Relaxed structures: GaBP2

Biaxial strain was applied to GaBP2 in the (0001) plane. Positive strain is tensile. Indices refer to the conventional cell of the ordered crystal (R3m). On the cubic axes of the simpler crystal in which B and Ga aren't told apart, (0001) is of the type {111}. The atoms and the rest of the lattice relaxed, so that the only stress is the imposed one.

GaBP2 (R3m), relaxed in PBEsol+D3 (GPAW):
{"group": "R3m", "cell": {"a": 3.509, "c": 17.677}, "sites": [["B", "3a", 0, 0, 0.6045], ["Ga", "3a", 0, 0, 0.1051], ["P", "3a", 0, 0, 0.2377], ["P", "3a", 0, 0, 0.7148]]}

GaBP2 (R3m), relaxed in LAK (VASP):
{"group": "R3m", "cell": {"a": 3.564, "c": 17.778}, "sites": [["B", "3a", 0, 0, 0.4405], ["Ga", "3a", 0, 0, 0.9389], ["P", "3a", 0, 0, 0.072], ["P", "3a", 0, 0, 0.5513]]}

GaBP2 (R3m), relaxed in rev-vdW-DF2 (CP2K):
{"group": "R3m", "cell": {"a": 3.544, "c": 17.719}, "sites": [["B", "3a", 0, 0, 0.605], ["Ga", "3a", 0, 0, 0.1041], ["P", "3a", 0, 0, 0.2372], ["P", "3a", 0, 0, 0.7158]]}

GaBP2 (R3m), -1.5% biaxial strain in the (0001) plane, relaxed in r2SCAN (VASP):
{"group": "R3m", "cell": {"a": 3.475, "c": 17.696}, "sites": [["B", "3a", 0, 0, 0.44], ["Ga", "3a", 0, 0, 0.94], ["P", "3a", 0, 0, 0.0719], ["P", "3a", 0, 0, 0.5508]]}

GaBP2 (R3m), -1.5% biaxial strain in the (0001) plane, relaxed in PBEsol (VASP):
{"group": "R3m", "cell": {"a": 3.456, "c": 17.678}, "sites": [["B", "3a", 0, 0, 0.5603], ["Ga", "3a", 0, 0, 0.0595], ["P", "3a", 0, 0, 0.4497], ["P", "3a", 0, 0, 0.9278]]}

GaBP2 (R3m), -1.5% biaxial strain in the (0001) plane, relaxed in LAK (VASP):
{"group": "R3m", "cell": {"a": 3.51, "c": 17.861}, "sites": [["B", "3a", 0, 0, 0.6053], ["Ga", "3a", 0, 0, 0.1044], ["P", "3a", 0, 0, 0.2369], ["P", "3a", 0, 0, 0.7156]]}

GaBP2 (R3m), -3% biaxial strain in the (0001) plane, relaxed in r2SCAN (VASP):
{"group": "R3m", "cell": {"a": 3.422, "c": 17.786}, "sites": [["B", "3a", 0, 0, 0.4399], ["Ga", "3a", 0, 0, 0.9408], ["P", "3a", 0, 0, 0.0719], ["P", "3a", 0, 0, 0.5501]]}

GaBP2 (R3m), -3% biaxial strain in the (0001) plane, relaxed in PBEsol (VASP):
{"group": "R3m", "cell": {"a": 3.404, "c": 17.794}, "sites": [["B", "3a", 0, 0, 0.4397], ["Ga", "3a", 0, 0, 0.9414], ["P", "3a", 0, 0, 0.0722], ["P", "3a", 0, 0, 0.5495]]}

GaBP2 (R3m), -3% biaxial strain in the (0001) plane, relaxed in LAK (VASP):
{"group": "R3m", "cell": {"a": 3.457, "c": 17.94}, "sites": [["B", "3a", 0, 0, 0.5597], ["Ga", "3a", 0, 0, 0.0597], ["P", "3a", 0, 0, 0.4499], ["P", "3a", 0, 0, 0.928]]}

GaBP2 (R3m), -4.5% biaxial strain in the (0001) plane, relaxed in r2SCAN (VASP):
{"group": "R3m", "cell": {"a": 3.369, "c": 17.89}, "sites": [["B", "3a", 0, 0, 0.5601], ["Ga", "3a", 0, 0, 0.0584], ["P", "3a", 0, 0, 0.4506], ["P", "3a", 0, 0, 0.9282]]}

GaBP2 (R3m), -4.5% biaxial strain in the (0001) plane, relaxed in PBEsol (VASP):
{"group": "R3m", "cell": {"a": 3.351, "c": 17.961}, "sites": [["B", "3a", 0, 0, 0.4397], ["Ga", "3a", 0, 0, 0.9427], ["P", "3a", 0, 0, 0.0721], ["P", "3a", 0, 0, 0.5483]]}

GaBP2 (R3m), -4.5% biaxial strain in the (0001) plane, relaxed in PBEsol+D3 (GPAW):
{"group": "R3m", "cell": {"a": 3.351, "c": 18.11}, "sites": [["B", "3a", 0, 0, 0.4395], ["Ga", "3a", 0, 0, 0.9435], ["P", "3a", 0, 0, 0.0727], ["P", "3a", 0, 0, 0.5469]]}

GaBP2 (R3m), -4.5% biaxial strain in the (0001) plane, relaxed in LAK (VASP):
{"group": "R3m", "cell": {"a": 3.403, "c": 18.02}, "sites": [["B", "3a", 0, 0, 0.6051], ["Ga", "3a", 0, 0, 0.1059], ["P", "3a", 0, 0, 0.2369], ["P", "3a", 0, 0, 0.7143]]}

GaBP2 (R3m), -4.5% biaxial strain in the (0001) plane, relaxed in rev-vdW-DF2 (CP2K):
{"group": "R3m", "cell": {"a": 3.385, "c": 18.022}, "sites": [["B", "3a", 0, 0, 0.56], ["Ga", "3a", 0, 0, 0.0582], ["P", "3a", 0, 0, 0.4513], ["P", "3a", 0, 0, 0.9278]]}

GaBP2 (R3m), -4.5% biaxial strain in the (0001) plane, other dimensions held, relaxed in r2SCAN (VASP):
{"group": "R3m", "cell": {"a": 3.369, "c": 17.609}, "sites": [["B", "3a", 0, 0, 0.5604], ["Ga", "3a", 0, 0, 0.0585], ["P", "3a", 0, 0, 0.4503], ["P", "3a", 0, 0, 0.9281]]}

GaBP2 (R3m), -4.5% biaxial strain in the (0001) plane, other dimensions held, relaxed in PBEsol (VASP):
{"group": "R3m", "cell": {"a": 3.351, "c": 17.585}, "sites": [["B", "3a", 0, 0, 0.4392], ["Ga", "3a", 0, 0, 0.9423], ["P", "3a", 0, 0, 0.0722], ["P", "3a", 0, 0, 0.5489]]}

GaBP2 (R3m), -4.5% biaxial strain in the (0001) plane, other dimensions held, relaxed in LAK (VASP):
{"group": "R3m", "cell": {"a": 3.403, "c": 17.774}, "sites": [["B", "3a", 0, 0, 0.6048], ["Ga", "3a", 0, 0, 0.106], ["P", "3a", 0, 0, 0.237], ["P", "3a", 0, 0, 0.7145]]}

GaBP2 (R3m), -4.5% biaxial strain in the (0001) plane, other dimensions held, relaxed in rev-vdW-DF2 (CP2K):
{"group": "R3m", "cell": {"a": 3.385, "c": 17.716}, "sites": [["B", "3a", 0, 0, 0.5604], ["Ga", "3a", 0, 0, 0.0583], ["P", "3a", 0, 0, 0.4509], ["P", "3a", 0, 0, 0.9277]]}
